Relaxed structures: Bi2Sb2Se3Te3

One point defect at a time was put into Bi2Sb2Se3Te3: Te-on-Se antisite (next to 1 Bi and 2 Sb); Se vacancy (next to 2 Bi and 4 Sb). The perfect cell has 30 atoms. Its lattice was held, and the atoms relaxed.

Bi2Sb2Se3Te3 (P1), relaxed in PBE+D3(BJ) (VASP):
30
Lattice="7.2819 -4.2056 0.0015 -2.4249 4.2056 9.7229 -7.2819 -8.4112 -0.0015" pbc="T T T"
Se 0.014 -8.411 0.098
Te -3.655 -6.308 0.063
Te 3.627 -6.308 0.065
Se 0.014 -4.205 0.098
Te 3.627 -2.103 0.065
Se 0.014 0.001 0.098
Sb -1.151 -10.519 1.92
Sb -1.151 -6.313 1.92
Sb -1.151 -2.108 1.92
Bi -4.921 -8.414 2.056
Bi -4.921 -4.209 2.056
Bi 2.361 -4.209 2.058
Se -2.334 -8.415 3.393
Se -2.334 -4.209 3.393
Se 4.948 -4.209 3.394
Se -6.179 -6.311 3.594
Se 1.102 -6.311 3.596
Se 1.102 -2.105 3.596
Te -3.551 -6.306 5.944
Te -3.551 -2.101 5.944
Te 3.731 -2.101 5.946
Te -7.361 -4.201 6.165
Te -0.079 -4.201 6.166
Te -0.079 0.005 6.166
Bi -4.775 -4.203 7.751
Bi -4.775 0.003 7.751
Bi 2.507 0.003 7.752
Sb -1.273 -6.305 7.902
Sb -1.273 -2.099 7.902
Sb -1.273 2.106 7.902

A neutral Te-on-Se antisite (next to 1 Bi and 2 Sb) in Bi2Sb2Se3Te3 (P1), 30-atom cell, relaxed in PBE+D3(BJ) (VASP):
30
Lattice="7.2819 -4.2056 0.0015 -2.4249 4.2056 9.7229 -7.2819 -8.4112 -0.0015" pbc="T T T"
Se -0.011 -0.03 0.016
Se 0.032 -8.41 0.119
Te -3.663 -6.307 0.094
Te 3.614 -6.314 0.059
Se 0.038 -4.173 0.062
Te 3.631 -2.1 0.053
Sb -1.129 -10.574 1.887
Sb -1.112 -6.245 1.895
Sb -1.156 -2.117 1.895
Bi -4.987 -8.429 2.032
Bi 2.375 -4.2 2.047
Bi -4.927 -4.205 2.063
Se -2.314 -4.188 3.383
Se 4.955 -4.226 3.379
Te -2.343 -8.414 3.557
Se -6.189 -6.329 3.589
Se 1.114 -6.284 3.591
Se 1.086 -2.117 3.586
Te -3.564 -2.101 5.944
Te -3.564 -6.268 5.973
Te 3.706 -2.138 5.958
Te -0.086 -0.004 6.144
Te -7.311 -4.186 6.19
Te -0.077 -4.207 6.165
Bi 2.493 -0.002 7.742
Bi -4.754 -4.18 7.803
Bi -4.789 -0.016 7.772
Sb -1.267 -6.303 7.91
Sb -1.271 -2.097 7.873
Sb -1.271 2.101 7.89

A neutral Se vacancy (next to 2 Bi and 4 Sb) in Bi2Sb2Se3Te3 (P1), 30-atom cell, relaxed in PBE+D3(BJ) (VASP):
29
Lattice="7.2819 -4.2056 0.0015 -2.4249 4.2056 9.7229 -7.2819 -8.4112 -0.0015" pbc="T T T"
Te -3.714 -6.387 0.061
Te 3.705 -6.302 0.117
Se 0.048 -4.195 0.099
Te 3.588 -2.099 0.057
Sb -0.866 -1.718 1.866
Sb -1.139 -10.462 1.984
Bi -5.263 -8.482 1.982
Sb -1.202 -6.321 1.97
Bi 2.346 -4.256 2.012
Bi -4.837 -4.233 2.064
Se -2.33 -8.473 3.33
Se -2.358 -4.321 3.398
Se 5.011 -4.132 3.398
Se -6.203 -6.323 3.604
Se 1.118 -6.325 3.586
Se 1.094 -2.135 3.688
Te -3.575 -6.313 5.855
Te 3.671 -2.15 5.949
Te -3.482 -2.096 5.998
Te -7.348 -4.206 6.098
Te -0.105 -4.215 6.218
Te -0.073 0.026 6.219
Bi -4.771 -4.221 7.736
Bi 2.511 0.033 7.709
Sb -1.295 -6.308 7.818
Bi -4.782 -0.055 7.796
Sb -1.258 2.11 7.86
Sb -1.264 -2.108 8.102
Se -2.4 -4.194 9.721
